Relaxed structures: Fe2SeTe

Films of Fe2SeTe with (100) faces were cut to different thicknesses. Each has the bulk's composition, and bare surfaces. Indices refer to the conventional cell of the ordered crystal (Pmmn). On the hexagonal axes of the simpler crystal in which Se and Te aren't told apart, (100) is of the type {11-20}. The in-plane lattice was held at the bulk's, and all atoms relaxed.

The (100) surface of Fe2SeTe (Pmmn), 3.9 Å film, spin-polarized, relaxed in PBEsol (VASP):
8
Lattice="4.9311 0 0 0 6.672 0 0 0 14.9394" pbc="T T F"
Se 2.466 0 6.039
Te 0 3.336 6.384
Fe 1.233 1.329 7.47
Fe 3.698 1.329 7.47
Fe 1.233 5.343 7.47
Fe 3.698 5.343 7.47
Te 2.466 3.336 8.555
Se 0 0 8.901
